Computed properties of Ca2Ag2ZnNi7 (Pm)

Ca2Ag2ZnNi7 was modelled from CaAgCu4 (F-43m) by replacing 87.5% of the Cu by Ni in an ordered pattern, then replacing Cu by Zn.

How was it computed?
Our DFT code relaxed the cell in r2SCAN, with our DFT code's soft PAW datasets, plane waves to 500 eV, Gaussian smearing of 0.1 eV. A copy was also relaxed with the hybrid HSE06 (our DFT code), PBEsol (our DFT code) and the machine-learned potential MACE-MPA-0.

Computing times, on virtual CPUs of a shared AMD EPYC server
Method | k-points | One run
r2SCAN (our DFT code) | 7×7×5 | 3.6 min on 1 CPU
r2SCAN (VASP) | 7×7×5 | not given
PBEsol (our DFT code) | 7×7×5 | 2 min on 1 CPU
MS-PBEl (VASP) | 7×7×5 | not given
r2SCAN+rVV10 (our DFT code) | 7×7×5 | 75 s on 2 CPUs
HSE06 (our DFT code) | 7×7×5 | 1.9 min on 12 CPUs
MACE-MPA-0 | n/a | under 1 s on 1 CPU
One run is the wall time to compute the 12-atom cell from scratch, at fixed geometry with those k-points, plus any analysis of its bands, orbitals and charges, which differs between methods.

The properties listed below are for a state with no moment on Ni. HSE06 tends to make a metal's bands too wide and its moments too large, so a GGA is often nearer to measurement. The density of states is a broadened average over interpolated bands, and can be 20% or more from the value at the Fermi level itself.

What does the calculation predict?
Formation energy (eV/atom): r2SCAN gives −0.059, HSE06 gives −0.002, PBEsol gives −0.108, MACE-MPA-0 gives −0.115
Volume per atom (Å³): r2SCAN gives 14.08, HSE06 gives 14.34, PBEsol gives 13.82, MACE-MPA-0 gives 14.63
Bulk modulus (GPa): MACE-MPA-0 gives 97
Density of states within 0.4 eV of E_F (states/eV per atom): r2SCAN gives 0.96, HSE06 gives 0.56, PBEsol gives 1.03

It has no band gap in r2SCAN, and the states at the Fermi level are mainly Ni d. It has none in HSE06 either.

What is known of its stability?
At 0 K, MACE-MPA-0 finds no imaginary vibration in a supercell of 48 atoms.

Where are the atoms?
The crystal is monoclinic (Pm). Its primitive cell in fractional coordinates:
a, b, c = 4.925, 4.925, 6.964 Å; α, β, γ = 90°, 89.87°, 90°
Ca 0.9953 0 0.9973
Ca 0.4993 0.5 0.505
Ni 0.9954 0.2489 0.3778
Ni 0.5048 0.7504 0.8725
Ni 0.9954 0.7511 0.3778
Ni 0.5048 0.2496 0.8725
Ni 0.249 0 0.6245
Ni 0.75 0.5 0.1249
Ni 0.7517 0 0.6238
Zn 0.2535 0.5 0.124
Ag 0.5024 0 0.2529
Ag 0.9984 0.5 0.7469